Relaxed structures: Ti2Ru3Ni2Al3

Films of Ti2Ru3Ni2Al3 with (110) faces were cut to different thicknesses. Each has the bulk's composition, and bare surfaces. The in-plane lattice was held at the bulk's, and all atoms relaxed.

The (110) surface of Ti2Ru3Ni2Al3 (P4mm), 4.3 Å film, relaxed in r2SCAN:
20
Lattice="14.4917 0 0 0 4.2796 0 0 0 15.1315" pbc="T T F"
Ru 10.117 0 6.497
Ti 3.01 2.14 6.506
Al 5.9 2.14 6.463
Al 8.706 2.14 6.533
Al 11.482 2.14 6.505
Ti 14.453 2.14 6.483
Ru 1.377 0 6.614
Ru 4.424 0 6.589
Ni 7.261 0 6.652
Ni 12.974 0 6.708
Ni 12.974 2.14 8.424
Ru 1.377 2.14 8.518
Ru 4.424 2.14 8.543
Ni 7.261 2.14 8.48
Ti 3.01 0 8.626
Al 8.706 0 8.599
Al 11.482 0 8.626
Ti 14.453 0 8.649
Ru 10.117 2.14 8.634
Al 5.9 0 8.668

The (110) surface of Ti2Ru3Ni2Al3 (P4mm), 4.3 Å film, relaxed in PBEsol:
20
Lattice="14.4392 0 0 0 4.2629 0 0 0 15.1315" pbc="T T F"
Al 5.876 2.131 6.441
Ru 10.084 0 6.509
Ti 2.996 2.131 6.509
Al 8.678 2.131 6.509
Al 11.447 2.131 6.482
Ti 14.402 2.131 6.488
Ru 1.373 0 6.621
Ru 4.4 0 6.601
Ni 7.231 0 6.662
Ni 12.928 0 6.713
Ni 12.928 2.131 8.418
Ru 1.373 2.131 8.51
Ru 4.4 2.131 8.53
Ni 7.231 2.131 8.469
Ti 2.996 0 8.623
Al 8.678 0 8.622
Al 11.447 0 8.65
Ti 14.402 0 8.643
Ru 10.084 2.131 8.622
Al 5.876 0 8.69

The (110) surface of Ti2Ru3Ni2Al3 (P4mm), 6.4 Å film, relaxed in r2SCAN:
30
Lattice="14.4917 0 0 0 4.2796 0 0 0 17.263" pbc="T T F"
Ti 3.013 2.14 6.444
Ti 14.431 2.14 6.432
Ru 10.121 0 6.537
Al 5.916 2.14 6.467
Al 8.69 2.14 6.535
Al 11.537 2.14 6.521
Ru 1.38 0 6.582
Ru 4.468 0 6.577
Ni 7.279 0 6.688
Ni 12.937 0 6.681
Ti 2.948 0 8.631
Al 5.882 0 8.631
Al 8.723 0 8.631
Al 11.487 0 8.631
Ti 14.417 0 8.631
Ru 1.363 2.14 8.631
Ru 4.383 2.14 8.631
Ni 7.256 2.14 8.631
Ru 10.11 2.14 8.631
Ni 13 2.14 8.631
Ni 7.279 0 10.575
Ni 12.937 0 10.582
Ru 1.38 0 10.681
Ru 4.468 0 10.686
Ru 10.121 0 10.726
Al 8.69 2.14 10.728
Al 11.537 2.14 10.742
Ti 3.013 2.14 10.819
Al 5.916 2.14 10.796
Ti 14.431 2.14 10.831

The (110) surface of Ti2Ru3Ni2Al3 (P4mm), 6.4 Å film, relaxed in PBEsol:
30
Lattice="14.4392 0 0 0 4.2629 0 0 0 17.263" pbc="T T F"
Ti 14.39 2.131 6.449
Ru 10.089 0 6.547
Ti 3.004 2.131 6.451
Al 5.884 2.131 6.45
Al 8.659 2.131 6.526
Al 11.501 2.131 6.511
Ru 1.376 0 6.598
Ru 4.437 0 6.591
Ni 7.248 0 6.683
Ni 12.897 0 6.678
Ti 2.934 0 8.631
Al 5.86 0 8.631
Al 8.684 0 8.631
Al 11.46 0 8.631
Ti 14.366 0 8.631
Ru 1.356 2.131 8.631
Ru 4.357 2.131 8.631
Ni 7.223 2.131 8.631
Ru 10.077 2.131 8.631
Ni 12.961 2.131 8.631
Ni 7.248 0 10.58
Ni 12.897 0 10.585
Ru 1.376 0 10.665
Ru 4.437 0 10.672
Ru 10.089 0 10.716
Al 8.659 2.131 10.737
Ti 3.004 2.131 10.812
Al 5.884 2.131 10.813
Al 11.501 2.131 10.752
Ti 14.39 2.131 10.814

The (110) surface of Ti2Ru3Ni2Al3 (P4mm), 8.5 Å film, relaxed in r2SCAN:
40
Lattice="14.4917 0 0 0 4.2796 0 0 0 19.3945" pbc="T T F"
Ti 3.005 2.14 6.411
Ti 14.417 2.14 6.408
Ru 10.129 0 6.54
Al 5.934 2.14 6.494
Al 11.52 2.14 6.511
Ru 1.377 0 6.571
Ru 4.48 0 6.574
Al 8.69 2.14 6.555
Ni 7.271 0 6.7
Ni 12.927 0 6.678
Ti 2.974 0 8.57
Al 8.723 0 8.63
Al 11.503 0 8.649
Ti 14.419 0 8.586
Ru 1.368 2.14 8.599
Ru 4.402 2.14 8.629
Ni 12.993 2.14 8.608
Al 5.891 0 8.657
Ni 7.272 2.14 8.696
Ru 10.116 2.14 8.657
Ni 7.272 0 10.699
Ru 10.116 0 10.738
Al 5.891 2.14 10.738
Al 11.503 2.14 10.746
Ru 1.368 0 10.795
Ru 4.402 0 10.766
Ni 12.993 0 10.787
Ti 2.974 2.14 10.825
Al 8.723 2.14 10.764
Ti 14.419 2.14 10.808
Ni 7.271 2.14 12.695
Ni 12.927 2.14 12.717
Al 8.69 0 12.839
Ru 1.377 2.14 12.823
Ru 4.48 2.14 12.821
Al 5.934 0 12.9
Al 11.52 0 12.883
Ru 10.129 2.14 12.854
Ti 3.005 0 12.983
Ti 14.417 0 12.986

The (110) surface of Ti2Ru3Ni2Al3 (P4mm), 8.5 Å film, relaxed in PBEsol:
40
Lattice="14.4392 0 0 0 4.2629 0 0 0 19.3945" pbc="T T F"
Ti 2.99 2.131 6.432
Ti 14.378 2.131 6.43
Al 5.899 2.131 6.48
Al 8.658 2.131 6.542
Al 11.486 2.131 6.496
Ru 1.372 0 6.595
Ru 4.446 0 6.592
Ru 10.099 0 6.555
Ni 7.239 0 6.697
Ni 12.885 0 6.683
Ti 2.96 0 8.581
Al 8.686 0 8.637
Ti 14.369 0 8.596
Ru 1.363 2.131 8.608
Ru 4.378 2.131 8.632
Ni 12.956 2.131 8.594
Al 5.868 0 8.661
Al 11.476 0 8.659
Ni 7.241 2.131 8.689
Ru 10.083 2.131 8.657
Ni 7.241 0 10.705
Ru 10.083 0 10.738
Al 5.868 2.131 10.734
Al 11.476 2.131 10.735
Ru 1.363 0 10.786
Ru 4.378 0 10.762
Ni 12.956 0 10.801
Ti 2.96 2.131 10.814
Al 8.686 2.131 10.758
Ti 14.369 2.131 10.799
Ni 7.239 2.131 12.697
Ni 12.885 2.131 12.711
Ru 1.372 2.131 12.799
Ru 4.446 2.131 12.802
Ru 10.099 2.131 12.84
Al 5.899 0 12.914
Al 8.658 0 12.852
Al 11.486 0 12.899
Ti 2.99 0 12.962
Ti 14.378 0 12.965
